Relaxed structures: Sr2MgWO6

Films of Sr2MgWO6 with (100) faces were cut to different thicknesses. Each has the bulk's composition, and bare surfaces. The in-plane lattice was held at the bulk's, and all atoms relaxed.

The (100) surface of Sr2MgWO6 (I4/m), 5.6 Å film, relaxed in r2SCAN (VASP):
20
Lattice="5.578 0 0 0 7.9765 0 0 0 18.2045" pbc="T T F"
O 1.737 0 6.532
O 4.553 3.988 6.967
Sr 0.178 2.071 7.371
Sr 0.178 5.905 7.371
W 2.734 0 8.021
O 4.625 0 8.005
O 2.842 1.891 8.192
Mg 3.107 3.988 8.192
O 2.842 6.086 8.192
O 1.199 3.988 8.719
O 1.59 0 9.485
Mg 5.26 0 10.012
O 5.525 2.098 10.012
O 5.525 5.879 10.012
W 0.055 3.988 10.183
O 3.742 3.988 10.2
Sr 2.611 1.917 10.834
Sr 2.611 6.059 10.834
O 3.814 0 11.238
O 1.052 3.988 11.673

The (100) surface of Sr2MgWO6 (I4/m), 8.3 Å film, relaxed in r2SCAN (VASP):
30
Lattice="5.578 0 0 0 7.9765 0 0 0 20.9823" pbc="T T F"
O 1.374 0 6.597
O 4.553 3.988 6.609
Sr 5.541 2.117 7.483
Sr 5.541 5.86 7.483
Mg 2.979 3.988 7.709
O 2.743 1.904 7.826
O 2.743 6.072 7.826
W 2.61 0 7.914
O 4.466 0 8.381
O 1.141 3.988 8.907
O 4.018 3.988 9.406
O 1.73 0 9.512
Mg 0 0 10.491
O 0 2.046 10.491
Sr 2.789 2.146 10.491
W 0 3.988 10.491
Sr 2.789 5.83 10.491
O 0 5.931 10.491
O 3.848 0 11.47
O 1.56 3.988 11.577
O 4.437 3.988 12.075
O 1.112 0 12.601
W 2.968 0 13.069
O 2.835 1.904 13.156
O 2.835 6.072 13.156
Mg 2.599 3.988 13.273
Sr 0.037 2.117 13.499
Sr 0.037 5.86 13.499
O 4.204 0 14.385
O 1.025 3.988 14.374

The (100) surface of Sr2MgWO6 (I4/m), 11.1 Å film, relaxed in r2SCAN (VASP):
40
Lattice="5.578 0 0 0 7.9765 0 0 0 23.76" pbc="T T F"
O 1.394 0 6.549
O 4.58 3.988 6.651
Sr 5.558 2.096 7.477
Sr 5.558 5.88 7.477
O 2.764 1.905 7.813
Mg 3.003 3.988 7.752
O 2.764 6.072 7.813
W 2.618 0 7.88
O 4.467 0 8.427
O 1.139 3.988 8.906
O 1.678 0 9.426
O 3.988 3.988 9.479
Mg 5.511 0 10.446
O 5.571 2.056 10.474
W 0.023 3.988 10.462
O 5.571 5.921 10.474
Sr 2.785 2.052 10.567
Sr 2.785 5.924 10.567
O 1.565 3.988 11.631
O 3.877 0 11.654
O 1.224 0 12.129
O 4.49 3.988 12.106
Sr 0.004 1.936 13.193
Sr 0.004 6.041 13.193
W 2.766 0 13.298
O 2.796 1.933 13.286
Mg 2.856 3.988 13.314
O 2.796 6.044 13.286
O 4.379 0 14.281
O 1.111 3.988 14.334
O 1.65 0 14.854
O 3.9 3.988 15.333
O 0.025 2.084 15.947
W 0.171 3.988 15.88
O 0.025 5.893 15.947
Mg 5.364 0 16.008
Sr 2.809 1.892 16.283
Sr 2.809 6.085 16.283
O 3.787 0 17.109
O 1.395 3.988 17.211
